Relaxed structures: TiW2NbO8

In TiW2NbO8, a fraction x of the W atoms was replaced by V. Every composition used one cell of 12 atoms with 2 of these sites, and the atoms and the lattice relaxed.

TiW2NbO8 (Pmmm), relaxed in PBEsol (Quantum ESPRESSO):
{"group": "Pmmm", "cell": {"a": 2.806, "b": 6.832, "c": 6.886}, "sites": [["Nb", "1b", 0.5, 0, 0], ["O", "2o", 0.5, 0.2901, 0], ["O", "2p", 0.5, 0.2098, 0.5], ["O", "2q", 0, 0, 0.2122], ["O", "2r", 0, 0.5, 0.2854], ["Ti", "1c", 0, 0, 0.5], ["W", "1e", 0, 0.5, 0], ["W", "1h", 0.5, 0.5, 0.5]]}

TiW2NbO8 (Pmmm), relaxed in rSCAN (GPAW):
{"group": "Pmmm", "cell": {"a": 2.826, "b": 6.834, "c": 6.89}, "sites": [["Nb", "1b", 0.5, 0, 0], ["O", "2o", 0.5, 0.2896, 0], ["O", "2p", 0.5, 0.2102, 0.5], ["O", "2q", 0, 0, 0.2106], ["O", "2r", 0, 0.5, 0.2848], ["Ti", "1c", 0, 0, 0.5], ["W", "1e", 0, 0.5, 0], ["W", "1h", 0.5, 0.5, 0.5]]}

TiVWNbO8 (Pmmm), spin-polarized, unstable to distortion according to a learned potential, relaxed in rSCAN (GPAW) (doubtful):
{"group": "Pmmm", "cell": {"a": 2.951, "b": 6.586, "c": 6.731}, "sites": [["Nb", "1b", 0.5, 0, 0], ["O", "2o", 0.5, 0.297, 0], ["O", "2p", 0.5, 0.2037, 0.5], ["O", "2q", 0, 0, 0.2052], ["O", "2r", 0, 0.5, 0.3004], ["Ti", "1c", 0, 0, 0.5], ["V", "1e", 0, 0.5, 0], ["W", "1h", 0.5, 0.5, 0.5]]}
